Relaxed structures from a DFT study of Ge on Si's site in Si3N4 (P63/m)

They can include metastable forms and reference structures, such as a clean host or a free molecule. Learned potentials proposed many of the starting structures, and made any amorphous part.

A periodic cell (GeN48Si35, charge +2), relaxed in DD-RSH-CAM:
84
Lattice="3.8028 -6.5866 5.8122 -7.6055 0 5.8122 -3.8028 -6.5866 -5.8122" pbc="T T T"
N -2.792 -8.769 -2.177
N -2.415 -4.539 -2.187
N -6.257 -6.418 -2.149
N -1.15 -11.068 -0.849
Si -3.641 -9.299 -0.768
N -1.524 -6.733 -0.752
N -5.184 -8.551 -0.716
N -9.039 -6.737 -0.701
Si -6.212 -5.444 -0.718
Si -1.586 -4.971 -0.74
N -4.806 -4.421 -0.72
N -1.361 -1.974 -0.729
Ge -0.499 -10.659 0.72
N -2.803 -8.782 0.718
Si -6.032 -8.106 0.733
Si -8.993 -7.713 0.734
Si -1.979 -7.335 0.721
N -6.193 -6.381 0.735
N -2.447 -4.654 0.734
Si -4.03 -3.907 0.737
N -3.782 -2.203 0.708
Si -2.199 -1.528 0.723
N -7.625 -8.772 0.751
Si -2.538 -12.088 2.217
N -3.86 -10.994 2.17
Si -3.629 -9.302 2.213
N -5.178 -8.546 2.181
N -9.049 -6.746 2.181
N -1.506 -6.742 2.191
Si 1.359 -5.465 2.164
Si -6.213 -5.435 2.184
Si -9.143 -5.012 2.224
Si -1.596 -4.982 2.214
N -7.567 -4.368 2.2
N -4.818 -4.414 2.187
N 0.004 -4.388 2.175
Si -7.289 -2.665 2.208
Si 0.214 -2.667 2.173
N -1.381 -1.983 2.184
N -1.131 -11.086 2.293
N 0.019 -8.779 3.524
N -6.251 -11.17 3.627
Si -7.847 -10.487 3.604
Si -0.225 -10.485 3.643
N -2.72 -8.812 3.591
Si -5.993 -8.088 3.643
Si 1.628 -8.115 3.615
Si -1.363 -7.753 3.615
Si -9.011 -7.734 3.626
N -6.237 -6.38 3.629
N 1.314 -6.416 3.605
N -2.45 -4.586 3.646
Si -4.046 -3.902 3.648
Si -2.225 -1.542 3.641
N -7.615 -8.761 3.719
N -6.519 -2.197 3.674
N -3.812 -2.194 3.652
Si -5.167 -1.131 3.658
Si -5.348 -11.6 5.03
N -5.002 -8.437 5.022
Si 1.255 -5.497 5.047
N -3.765 -10.96 5.062
Si -3.497 -9.258 5.067
N -1.407 -6.806 5.069
Si -6.238 -5.461 5.089
Si -1.65 -5.084 5.092
N -7.595 -4.384 5.107
N -4.845 -4.434 5.094
N -0.063 -4.405 5.089
Si -7.367 -2.663 5.097
N -6.146 -11.008 6.534
N -6.754 -9.581 6.53
N -2.713 -8.795 6.538
Si -5.743 -8.14 6.536
Si -1.35 -7.74 6.539
N -6.258 -6.477 6.532
N 1.37 -6.39 6.537
N -2.473 -4.63 6.536
Si -4.046 -3.907 6.532
N -6.583 -2.156 6.552
N -4.994 -8.435 8.043
N -1.406 -6.792 7.998
Si -1.648 -5.077 7.978
N -4.847 -4.428 7.975

A periodic cell (GeN48Si35, charge +1, net moment 1 μB), relaxed in DD-RSH-CAM:
84
Lattice="3.8028 -6.5866 5.8122 -7.6055 0 5.8122 -3.8028 -6.5866 -5.8122" pbc="T T T"
N -2.814 -8.762 -2.18
N -6.209 -6.401 -2.176
N -2.418 -4.563 -2.191
N -1.176 -10.96 -0.795
Si -3.677 -9.303 -0.781
N -5.216 -8.56 -0.729
N -9.028 -6.752 -0.702
N -1.51 -6.76 -0.741
Si -6.192 -5.436 -0.736
Si -1.604 -5.009 -0.732
N -4.791 -4.41 -0.736
N -1.358 -1.974 -0.725
Ge -0.792 -10.05 0.723
N -2.888 -8.793 0.716
Si -6.045 -8.105 0.727
Si -9.003 -7.721 0.734
Si -1.665 -7.585 0.719
N -6.183 -6.379 0.724
N -2.429 -4.603 0.73
Si -4.015 -3.903 0.725
N -3.787 -2.195 0.705
Si -2.203 -1.519 0.72
N -7.634 -8.781 0.75
Si -2.496 -12.047 2.195
N -3.869 -11.001 2.171
N -1.154 -10.971 2.24
Si -3.664 -9.305 2.221
N -5.211 -8.558 2.183
N -9.04 -6.761 2.18
N -1.488 -6.764 2.177
Si 1.361 -5.473 2.174
Si -6.202 -5.438 2.182
Si -9.15 -5.019 2.203
Si -1.606 -5.017 2.193
N -7.553 -4.385 2.227
N -4.809 -4.415 2.178
N -0.001 -4.403 2.177
Si -7.29 -2.685 2.215
Si 0.204 -2.681 2.17
N -1.385 -1.986 2.177
N 0.027 -8.766 3.519
N -6.258 -11.184 3.64
Si -7.852 -10.495 3.644
Si -0.218 -10.483 3.605
N -2.736 -8.799 3.586
Si -6.003 -8.094 3.65
Si 1.639 -8.101 3.624
Si -9.021 -7.732 3.627
Si -1.37 -7.748 3.611
N -6.221 -6.386 3.629
N 1.36 -6.397 3.631
N -2.454 -4.607 3.639
Si -4.043 -3.911 3.646
N -3.814 -2.196 3.644
Si -2.231 -1.53 3.623
N -7.622 -8.764 3.73
N -6.518 -2.214 3.682
Si -5.175 -1.139 3.661
N -3.748 -10.972 5.033
N -5.003 -8.444 5.022
Si -5.353 -11.606 5.058
Si -3.498 -9.271 5.064
N -1.422 -6.815 5.072
Si -6.245 -5.476 5.095
Si 1.296 -5.459 5.071
Si -1.652 -5.095 5.09
N -7.605 -4.406 5.114
N -4.847 -4.443 5.098
N -0.072 -4.412 5.085
Si -7.375 -2.686 5.101
N -6.057 -11.012 6.537
N -6.677 -9.71 6.539
N -2.715 -8.811 6.54
Si -5.758 -8.199 6.543
Si -1.359 -7.746 6.54
N -6.262 -6.507 6.54
N 1.37 -6.385 6.538
N -2.475 -4.64 6.538
Si -4.047 -3.917 6.542
N -6.587 -2.174 6.551
N -1.428 -6.804 8.001
Si -1.653 -5.087 7.989
N -4.845 -4.432 7.988
N -4.984 -8.435 8.054
